Relaxed structures: LiMgN

Films of LiMgN with (110) faces were cut to different thicknesses. Each has the bulk's composition, and bare surfaces. The in-plane lattice was held at the bulk's, and all atoms relaxed.

LiMgN (F-43m), relaxed in HSE06 (our DFT code):
{"group": "F-43m", "cell": {"a": 4.949}, "sites": [["Li", "4a", 0, 0, 0], ["Mg", "4b", 0, 0, 0.5], ["N", "4c", 0.25, 0.25, 0.25]]}

LiMgN (F-43m), relaxed in WC (SIESTA):
{"group": "F-43m", "cell": {"a": 5.007}, "sites": [["Li", "4a", 0, 0, 0], ["Mg", "4b", 0, 0, 0.5], ["N", "4c", 0.25, 0.25, 0.25]]}

The (110) surface of LiMgN (F-43m), 3.5 Å film, relaxed in HSE06 (our DFT code):
6
Lattice="4.9493 0 0 0 3.4997 0 0 0 14.7553" pbc="T T F"
Li 2.971 1.75 5.417
N 3.621 0 6.348
Mg 4.544 1.75 7.12
Mg 2.069 0 7.635
N 1.146 1.75 8.407
Li 0.497 0 9.338

The (110) surface of LiMgN (F-43m), 3.5 Å film, relaxed in PBEsol (our DFT code):
6
Lattice="4.9651 0 0 0 3.5109 0 0 0 14.7553" pbc="T T F"
Li 2.929 1.755 5.439
N 3.644 0 6.345
Mg 4.598 1.755 7.084
Mg 2.116 0 7.671
N 1.161 1.755 8.41
Li 0.447 0 9.316

The (110) surface of LiMgN (F-43m), 3.5 Å film, relaxed in r2SCAN (our DFT code):
6
Lattice="4.9589 0 0 0 3.5065 0 0 0 14.7553" pbc="T T F"
Li 2.961 1.753 5.41
N 3.634 0 6.354
Mg 4.563 1.753 7.11
Mg 2.083 0 7.646
N 1.154 1.753 8.401
Li 0.482 0 9.346

The (110) surface of LiMgN (F-43m), 3.5 Å film, relaxed in LDA (VASP):
6
Lattice="4.9036 0 0 0 3.4673 0 0 0 14.7553" pbc="T T F"
Li 2.904 1.734 5.447
N 3.596 0 6.354
Mg 4.533 1.734 7.09
Mg 2.081 0 7.665
N 1.144 1.734 8.401
Li 0.452 0 9.308

The (110) surface of LiMgN (F-43m), 3.5 Å film, relaxed in WC (SIESTA):
6
Lattice="5.0068 0 0 0 3.5403 0 0 0 14.7553" pbc="T T F"
Li 2.955 1.77 5.392
N 3.676 0 6.328
Mg 4.634 1.77 7.092
Mg 2.131 0 7.663
N 1.173 1.77 8.427
Li 0.451 0 9.363

The (110) surface of LiMgN (F-43m), 5.3 Å film, relaxed in HSE06 (our DFT code):
9
Lattice="4.9493 0 0 0 3.4997 0 0 0 16.5106" pbc="T T F"
Li 2.567 1.75 6.302
N 3.74 0 6.578
Mg 4.806 1.75 6.631
Li 0.044 0 8.255
Mg 2.49 0 8.255
N 1.224 1.75 8.255
N 3.74 0 9.932
Mg 4.806 1.75 9.88
Li 2.567 1.75 10.209

The (110) surface of LiMgN (F-43m), 5.3 Å film, relaxed in PBEsol (our DFT code):
9
Lattice="4.9651 0 0 0 3.5109 0 0 0 16.5106" pbc="T T F"
Li 2.571 1.755 6.272
N 3.751 0 6.573
Mg 4.827 1.755 6.62
Li 0.043 0 8.255
Mg 2.499 0 8.255
N 1.228 1.755 8.255
N 3.751 0 9.937
Mg 4.827 1.755 9.89
Li 2.571 1.755 10.238

The (110) surface of LiMgN (F-43m), 5.3 Å film, relaxed in r2SCAN (our DFT code):
9
Lattice="4.9589 0 0 0 3.5065 0 0 0 16.5106" pbc="T T F"
Li 2.572 1.753 6.271
N 3.749 0 6.582
Mg 4.818 1.753 6.627
Li 0.042 0 8.255
Mg 2.49 0 8.255
N 1.223 1.753 8.255
N 3.749 0 9.928
Mg 4.818 1.753 9.884
Li 2.572 1.753 10.239

The (110) surface of LiMgN (F-43m), 5.3 Å film, relaxed in LDA (VASP):
9
Lattice="4.9036 0 0 0 3.4673 0 0 0 16.5106" pbc="T T F"
Li 2.544 1.734 6.312
N 3.702 0 6.598
Mg 4.774 1.734 6.631
Li 0.032 0 8.255
Mg 2.459 0 8.255
N 1.212 1.734 8.255
N 3.702 0 9.913
Mg 4.774 1.734 9.88
Li 2.544 1.734 10.199

The (110) surface of LiMgN (F-43m), 5.3 Å film, relaxed in WC (SIESTA):
9
Lattice="5.0068 0 0 0 3.5403 0 0 0 16.5106" pbc="T T F"
Li 2.579 1.77 6.218
N 3.782 0 6.547
Mg 4.866 1.77 6.611
Li 0.058 0 8.255
Mg 2.534 0 8.255
N 1.243 1.77 8.255
Mg 4.866 1.77 9.9
N 3.782 0 9.964
Li 2.579 1.77 10.293

The (110) surface of LiMgN (F-43m), 7.0 Å film, relaxed in HSE06 (our DFT code):
12
Lattice="4.9493 0 0 0 3.4997 0 0 0 18.2658" pbc="T T F"
Li 2.599 1.75 6.218
N 3.751 0 6.584
Mg 4.823 1.75 6.677
Mg 2.448 0 8.168
N 1.228 1.75 8.231
Li 4.948 0 8.353
Li 2.474 1.75 9.913
N 3.703 0 10.035
Mg 4.922 1.75 10.097
Mg 2.348 0 11.589
N 1.276 1.75 11.682
Li 0.125 0 12.048

The (110) surface of LiMgN (F-43m), 7.0 Å film, relaxed in PBEsol (our DFT code):
12
Lattice="4.9651 0 0 0 3.5109 0 0 0 18.2658" pbc="T T F"
Li 2.665 1.755 6.004
N 3.762 0 6.522
Mg 4.851 1.755 6.699
Mg 2.431 0 8.1
N 1.205 1.755 8.266
Li 4.947 0 8.401
Li 2.464 1.755 9.865
N 3.688 0 9.999
Mg 4.913 1.755 10.166
Mg 2.369 0 11.567
N 1.279 1.755 11.744
Li 0.182 0 12.262

The (110) surface of LiMgN (F-43m), 7.0 Å film, relaxed in r2SCAN (our DFT code):
12
Lattice="4.9589 0 0 0 3.5065 0 0 0 18.2658" pbc="T T F"
Li 2.655 1.753 6.04
N 3.761 0 6.545
Mg 4.842 1.753 6.7
Mg 2.429 0 8.115
N 1.207 1.753 8.261
Li 4.941 0 8.39
Li 2.462 1.753 9.876
N 3.687 0 10.005
Mg 4.909 1.753 10.15
Mg 2.363 0 11.565
N 1.281 1.753 11.721
Li 0.176 0 12.226

The (110) surface of LiMgN (F-43m), 7.0 Å film, relaxed in LDA (VASP):
12
Lattice="4.9036 0 0 0 3.4673 0 0 0 18.2658" pbc="T T F"
Li 2.574 1.734 6.237
N 3.714 0 6.609
Mg 4.791 1.734 6.684
Mg 2.423 0 8.183
N 1.213 1.734 8.248
Li 4.899 0 8.356
Li 2.447 1.734 9.91
N 3.665 0 10.018
Mg 4.875 1.734 10.082
Mg 2.339 0 11.582
N 1.262 1.734 11.656
Li 0.123 0 12.029

The (110) surface of LiMgN (F-43m), 7.0 Å film, relaxed in WC (SIESTA):
12
Lattice="5.0068 0 0 0 3.5403 0 0 0 18.2658" pbc="T T F"
Li 2.708 1.77 5.84
N 3.79 0 6.45
Mg 4.888 1.77 6.695
Mg 2.443 0 8.043
N 1.205 1.77 8.27
Li 4.992 0 8.43
Li 2.489 1.77 9.835
N 3.709 0 9.996
Mg 4.947 1.77 10.223
Mg 2.385 0 11.571
N 1.286 1.77 11.816
Li 0.205 0 12.426

The (110) surface of LiMgN (F-43m), 8.8 Å film, relaxed in HSE06 (our DFT code):
15
Lattice="4.9493 0 0 0 3.4997 0 0 0 20.0211" pbc="T T F"
Li 2.581 1.75 6.285
N 3.75 0 6.595
Mg 4.82 1.75 6.655
Mg 2.475 0 8.218
N 1.23 1.75 8.238
Li 0.012 0 8.306
N 3.704 0 10.011
Li 2.47 1.75 10.011
Mg 4.924 1.75 10.011
Li 0.012 0 11.715
Mg 2.475 0 11.803
N 1.23 1.75 11.783
N 3.75 0 13.426
Mg 4.82 1.75 13.366
Li 2.581 1.75 13.736

The (110) surface of LiMgN (F-43m), 8.8 Å film, relaxed in PBEsol (our DFT code):
15
Lattice="4.9651 0 0 0 3.5109 0 0 0 20.0211" pbc="T T F"
Li 2.593 1.755 6.233
N 3.763 0 6.581
Mg 4.845 1.755 6.644
Mg 2.482 0 8.207
N 1.231 1.755 8.24
Li 0.011 0 8.307
N 3.712 0 10.011
Li 2.469 1.755 10.011
Mg 4.931 1.755 10.011
Li 0.011 0 11.715
Mg 2.482 0 11.814
N 1.231 1.755 11.782
N 3.763 0 13.44
Mg 4.845 1.755 13.377
Li 2.593 1.755 13.788

The (110) surface of LiMgN (F-43m), 8.8 Å film, relaxed in r2SCAN (our DFT code):
15
Lattice="4.9589 0 0 0 3.5065 0 0 0 20.0211" pbc="T T F"
Li 2.595 1.753 6.233
N 3.762 0 6.591
Mg 4.837 1.753 6.653
Mg 2.475 0 8.208
N 1.228 1.753 8.242
Li 0.009 0 8.308
N 3.707 0 10.011
Li 2.467 1.753 10.011
Mg 4.926 1.753 10.011
Li 0.009 0 11.713
Mg 2.475 0 11.813
N 1.228 1.753 11.779
N 3.762 0 13.43
Mg 4.837 1.753 13.368
Li 2.595 1.753 13.788

The (110) surface of LiMgN (F-43m), 8.8 Å film, relaxed in LDA (VASP):
15
Lattice="4.9036 0 0 0 3.4673 0 0 0 20.0211" pbc="T T F"
Li 2.56 1.734 6.308
N 3.714 0 6.628
Mg 4.789 1.734 6.671
Mg 2.447 0 8.236
Li 0.006 0 8.322
N 1.217 1.734 8.26
N 3.666 0 10.011
Li 2.446 1.734 10.011
Mg 4.877 1.734 10.011
Li 0.006 0 11.699
Mg 2.447 0 11.785
N 1.217 1.734 11.762
Mg 4.789 1.734 13.35
N 3.714 0 13.393
Li 2.56 1.734 13.713

The (110) surface of LiMgN (F-43m), 8.8 Å film, relaxed in WC (SIESTA):
15
Lattice="5.0068 0 0 0 3.5403 0 0 0 20.0211" pbc="T T F"
Li 2.613 1.77 6.139
N 3.796 0 6.535
Mg 4.889 1.77 6.627
Mg 2.508 0 8.181
N 1.242 1.77 8.23
Li 0.017 0 8.304
N 3.739 0 10.011
Li 2.476 1.77 10.011
Mg 4.961 1.77 10.011
Li 0.017 0 11.717
Mg 2.508 0 11.84
N 1.242 1.77 11.792
Mg 4.889 1.77 13.394
N 3.796 0 13.486
Li 2.613 1.77 13.882
